Relaxed structures: AgAl

Hydrostatic pressure was applied to AgAl. The atoms and the lattice relaxed at each pressure.

AgAl (Cmmm), unstable to distortion according to a learned potential, relaxed in r2SCAN (VASP):
{"group": "Cmmm", "cell": {"a": 2.884, "b": 5.046, "c": 4.601}, "sites": [["Ag", "2c", 0, 0.5, 0.5], ["Al", "2a", 0, 0, 0]]}

AgAl (Cmmm), unstable to distortion according to a learned potential, relaxed in PBE (Quantum ESPRESSO):
{"group": "Cmmm", "cell": {"a": 2.909, "b": 5.111, "c": 4.657}, "sites": [["Ag", "2c", 0, 0.5, 0.5], ["Al", "2a", 0, 0, 0]]}

AgAl (Cmmm), unstable to distortion according to a learned potential, relaxed in LDA (SIESTA):
{"group": "Cmmm", "cell": {"a": 2.857, "b": 4.941, "c": 4.525}, "sites": [["Ag", "2c", 0, 0.5, 0.5], ["Al", "2a", 0, 0, 0]]}

AgAl (Cmmm), at 2.5 GPa, relaxed in r2SCAN (VASP):
{"group": "Cmmm", "cell": {"a": 2.871, "b": 4.986, "c": 4.565}, "sites": [["Ag", "2c", 0, 0.5, 0.5], ["Al", "2a", 0, 0, 0]]}

AgAl (Cmmm), at 2.5 GPa, relaxed in PBEsol (VASP):
{"group": "Cmmm", "cell": {"a": 2.858, "b": 4.965, "c": 4.545}, "sites": [["Ag", "2c", 0, 0.5, 0.5], ["Al", "2a", 0, 0, 0]]}

AgAl (Cmmm), at 2.5 GPa, relaxed in PBE (Quantum ESPRESSO):
{"group": "Cmmm", "cell": {"a": 2.891, "b": 5.048, "c": 4.616}, "sites": [["Ag", "2c", 0, 0.5, 0.5], ["Al", "2a", 0, 0, 0]]}

AgAl (Cmmm), at 2.5 GPa, relaxed in LDA (SIESTA):
{"group": "Cmmm", "cell": {"a": 2.845, "b": 4.897, "c": 4.491}, "sites": [["Ag", "2c", 0, 0.5, 0.5], ["Al", "2a", 0, 0, 0]]}

AgAl (Cmmm), at 5 GPa, relaxed in r2SCAN (VASP):
{"group": "Cmmm", "cell": {"a": 2.858, "b": 4.935, "c": 4.532}, "sites": [["Ag", "2c", 0, 0.5, 0.5], ["Al", "2a", 0, 0, 0]]}

AgAl (Cmmm), at 5 GPa, relaxed in PBEsol (VASP):
{"group": "Cmmm", "cell": {"a": 2.846, "b": 4.917, "c": 4.511}, "sites": [["Ag", "2c", 0, 0.5, 0.5], ["Al", "2a", 0, 0, 0]]}

AgAl (Cmmm), at 5 GPa, relaxed in PBE (Quantum ESPRESSO):
{"group": "Cmmm", "cell": {"a": 2.875, "b": 4.994, "c": 4.578}, "sites": [["Ag", "2c", 0, 0.5, 0.5], ["Al", "2a", 0, 0, 0]]}

AgAl (Cmmm), at 5 GPa, relaxed in LDA (SIESTA):
{"group": "Cmmm", "cell": {"a": 2.836, "b": 4.849, "c": 4.461}, "sites": [["Ag", "2c", 0, 0.5, 0.5], ["Al", "2a", 0, 0, 0]]}

AgAl (Cmmm), at 10 GPa, relaxed in r2SCAN (VASP):
{"group": "Cmmm", "cell": {"a": 2.837, "b": 4.847, "c": 4.476}, "sites": [["Ag", "2c", 0, 0.5, 0.5], ["Al", "2a", 0, 0, 0]]}

AgAl (Cmmm), at 10 GPa, relaxed in PBEsol (VASP):
{"group": "Cmmm", "cell": {"a": 2.823, "b": 4.833, "c": 4.457}, "sites": [["Ag", "2c", 0, 0.5, 0.5], ["Al", "2a", 0, 0, 0]]}

AgAl (Cmmm), at 10 GPa, relaxed in PBE (Quantum ESPRESSO):
{"group": "Cmmm", "cell": {"a": 2.851, "b": 4.9, "c": 4.512}, "sites": [["Ag", "2c", 0, 0.5, 0.5], ["Al", "2a", 0, 0, 0]]}

AgAl (Cmmm), at 10 GPa, relaxed in LDA (SIESTA):
{"group": "Cmmm", "cell": {"a": 2.823, "b": 4.767, "c": 4.405}, "sites": [["Ag", "2c", 0, 0.5, 0.5], ["Al", "2a", 0, 0, 0]]}
